Relaxed structures: Sc4PdAg3

Films of Sc4PdAg3 with (110) faces were cut to different thicknesses. Each has the bulk's composition, and bare surfaces. The in-plane lattice was held at the bulk's, and all atoms relaxed.

The (110) surface of Sc4PdAg3 (P4/mmm), 4.7 Å film, relaxed in r2SCAN:
16
Lattice="13.6858 0 0 0 4.7603 0 0 0 15.3567" pbc="T T F"
Sc 1.592 2.38 6.502
Sc 5.105 2.38 6.476
Sc 8.581 2.38 6.476
Sc 12.094 2.38 6.502
Pd 0 0 6.747
Ag 3.392 0 6.688
Ag 6.843 0 6.693
Ag 10.293 0 6.688
Pd 0 2.38 8.61
Ag 3.392 2.38 8.668
Ag 6.843 2.38 8.664
Ag 10.293 2.38 8.668
Sc 1.592 0 8.855
Sc 5.105 0 8.881
Sc 8.581 0 8.881
Sc 12.094 0 8.855

The (110) surface of Sc4PdAg3 (P4/mmm), 4.7 Å film, relaxed in PBEsol:
16
Lattice="13.5739 0 0 0 4.7133 0 0 0 15.3567" pbc="T T F"
Sc 1.578 2.357 6.496
Sc 5.06 2.357 6.473
Sc 8.514 2.357 6.473
Sc 11.996 2.357 6.496
Ag 3.358 0 6.711
Ag 6.787 0 6.718
Ag 10.215 0 6.711
Pd 0 0 6.759
Pd 0 2.357 8.598
Ag 3.358 2.357 8.645
Ag 6.787 2.357 8.639
Ag 10.215 2.357 8.645
Sc 1.578 0 8.861
Sc 5.06 0 8.883
Sc 8.514 0 8.883
Sc 11.996 0 8.861

The (110) surface of Sc4PdAg3 (P4/mmm), 7.1 Å film, relaxed in r2SCAN:
24
Lattice="13.6858 0 0 0 4.7603 0 0 0 17.7134" pbc="T T F"
Sc 5.13 2.38 6.441
Sc 8.555 2.38 6.441
Sc 1.606 2.38 6.525
Sc 12.08 2.38 6.525
Ag 3.391 0 6.637
Ag 6.843 0 6.597
Ag 10.295 0 6.637
Pd 0 0 6.753
Sc 1.62 0 8.857
Sc 5.132 0 8.857
Sc 8.554 0 8.857
Sc 12.066 0 8.857
Pd 0 2.38 8.857
Ag 3.435 2.38 8.857
Ag 6.843 2.38 8.857
Ag 10.251 2.38 8.857
Pd 0 0 10.96
Ag 3.391 0 11.076
Ag 6.843 0 11.116
Ag 10.295 0 11.076
Sc 1.606 2.38 11.189
Sc 12.08 2.38 11.189
Sc 5.13 2.38 11.273
Sc 8.555 2.38 11.273

The (110) surface of Sc4PdAg3 (P4/mmm), 7.1 Å film, relaxed in PBEsol:
24
Lattice="13.5739 0 0 0 4.7133 0 0 0 17.7134" pbc="T T F"
Sc 1.592 2.357 6.537
Sc 5.084 2.357 6.461
Sc 8.49 2.357 6.461
Sc 11.982 2.357 6.537
Ag 6.787 0 6.63
Ag 3.36 0 6.665
Ag 10.214 0 6.665
Pd 0 0 6.766
Sc 1.609 0 8.857
Sc 5.086 0 8.857
Sc 8.488 0 8.857
Sc 11.964 0 8.857
Pd 0 2.357 8.857
Ag 3.398 2.357 8.857
Ag 6.787 2.357 8.857
Ag 10.176 2.357 8.857
Pd 0 0 10.947
Ag 3.36 0 11.049
Ag 10.214 0 11.049
Ag 6.787 0 11.084
Sc 1.592 2.357 11.176
Sc 11.982 2.357 11.176
Sc 5.084 2.357 11.253
Sc 8.49 2.357 11.253

The (110) surface of Sc4PdAg3 (P4/mmm), 9.4 Å film, relaxed in r2SCAN:
32
Lattice="13.6858 0 0 0 4.7603 0 0 0 20.0701" pbc="T T F"
Sc 5.11 2.38 6.385
Sc 8.576 2.38 6.385
Sc 1.597 2.38 6.512
Sc 12.089 2.38 6.512
Ag 3.381 0 6.646
Ag 6.843 0 6.598
Ag 10.305 0 6.646
Pd 0 0 6.791
Ag 3.432 2.38 8.724
Ag 6.843 2.38 8.677
Ag 10.254 2.38 8.724
Pd 0 2.38 8.804
Sc 1.632 0 8.899
Sc 5.13 0 8.866
Sc 8.555 0 8.866
Sc 12.054 0 8.899
Sc 1.632 2.38 11.171
Sc 5.13 2.38 11.204
Sc 8.555 2.38 11.204
Sc 12.054 2.38 11.171
Pd 0 0 11.266
Ag 3.432 0 11.346
Ag 10.254 0 11.346
Ag 6.843 0 11.393
Pd 0 2.38 13.28
Ag 3.381 2.38 13.425
Ag 10.305 2.38 13.425
Ag 6.843 2.38 13.473
Sc 1.597 0 13.558
Sc 12.089 0 13.558
Sc 5.11 0 13.685
Sc 8.576 0 13.685

The (110) surface of Sc4PdAg3 (P4/mmm), 9.4 Å film, relaxed in PBEsol:
32
Lattice="13.5739 0 0 0 4.7133 0 0 0 20.0701" pbc="T T F"
Sc 5.064 2.357 6.408
Sc 8.51 2.357 6.408
Sc 1.582 2.357 6.521
Sc 11.992 2.357 6.521
Ag 6.787 0 6.647
Ag 3.35 0 6.688
Ag 10.224 0 6.688
Pd 0 0 6.816
Ag 3.396 2.357 8.716
Ag 6.787 2.357 8.673
Ag 10.178 2.357 8.716
Pd 0 2.357 8.796
Sc 1.618 0 8.915
Sc 5.086 0 8.889
Sc 8.488 0 8.889
Sc 11.955 0 8.915
Sc 1.618 2.357 11.155
Sc 5.086 2.357 11.181
Sc 8.488 2.357 11.181
Sc 11.955 2.357 11.155
Pd 0 0 11.274
Ag 3.396 0 11.354
Ag 6.787 0 11.397
Ag 10.178 0 11.354
Pd 0 2.357 13.254
Ag 3.35 2.357 13.382
Ag 6.787 2.357 13.424
Ag 10.224 2.357 13.382
Sc 1.582 0 13.549
Sc 11.992 0 13.549
Sc 5.064 0 13.662
Sc 8.51 0 13.662

The (110) surface of Sc4PdAg3 (P4/mmm), 11.8 Å film, relaxed in r2SCAN:
40
Lattice="13.6858 0 0 0 4.7603 0 0 0 22.4268" pbc="T T F"
Sc 5.099 2.38 6.411
Sc 8.587 2.38 6.411
Sc 1.593 2.38 6.491
Sc 12.093 2.38 6.491
Ag 3.367 0 6.638
Ag 6.843 0 6.608
Ag 10.319 0 6.638
Pd 0 0 6.755
Ag 6.843 2.38 8.737
Sc 5.112 0 8.842
Sc 8.574 0 8.842
Pd 0 2.38 8.8
Ag 3.399 2.38 8.766
Ag 10.287 2.38 8.766
Sc 1.608 0 8.879
Sc 12.078 0 8.879
Pd 0 0 11.213
Ag 3.398 0 11.213
Ag 6.843 0 11.213
Ag 10.288 0 11.213
Sc 1.613 2.38 11.213
Sc 5.115 2.38 11.213
Sc 8.57 2.38 11.213
Sc 12.073 2.38 11.213
Sc 1.608 0 13.547
Sc 12.078 0 13.547
Sc 5.112 0 13.584
Sc 8.574 0 13.584
Pd 0 2.38 13.626
Ag 3.399 2.38 13.66
Ag 6.843 2.38 13.69
Ag 10.287 2.38 13.66
Pd 0 0 15.672
Ag 3.367 0 15.789
Ag 6.843 0 15.819
Ag 10.319 0 15.789
Sc 1.593 2.38 15.936
Sc 12.093 2.38 15.936
Sc 5.099 2.38 16.016
Sc 8.587 2.38 16.016

The (110) surface of Sc4PdAg3 (P4/mmm), 11.8 Å film, relaxed in PBEsol:
40
Lattice="13.5739 0 0 0 4.7133 0 0 0 22.4268" pbc="T T F"
Sc 1.579 2.357 6.518
Sc 5.055 2.357 6.456
Sc 8.519 2.357 6.456
Sc 11.995 2.357 6.518
Ag 3.335 0 6.687
Ag 6.787 0 6.664
Ag 10.239 0 6.687
Pd 0 0 6.785
Pd 0 2.357 8.81
Ag 3.362 2.357 8.787
Ag 6.787 2.357 8.765
Ag 10.212 2.357 8.787
Sc 1.595 0 8.9
Sc 5.067 0 8.871
Sc 8.507 0 8.871
Sc 11.979 0 8.9
Pd 0 0 11.213
Ag 3.362 0 11.213
Ag 6.787 0 11.213
Ag 10.212 0 11.213
Sc 1.597 2.357 11.213
Sc 5.07 2.357 11.213
Sc 8.504 2.357 11.213
Sc 11.977 2.357 11.213
Sc 1.595 0 13.527
Sc 11.979 0 13.527
Sc 5.067 0 13.556
Sc 8.507 0 13.556
Pd 0 2.357 13.617
Ag 3.362 2.357 13.64
Ag 10.212 2.357 13.64
Ag 6.787 2.357 13.662
Pd 0 0 15.642
Ag 3.335 0 15.74
Ag 10.239 0 15.74
Ag 6.787 0 15.762
Sc 1.579 2.357 15.909
Sc 11.995 2.357 15.909
Sc 5.055 2.357 15.97
Sc 8.519 2.357 15.97
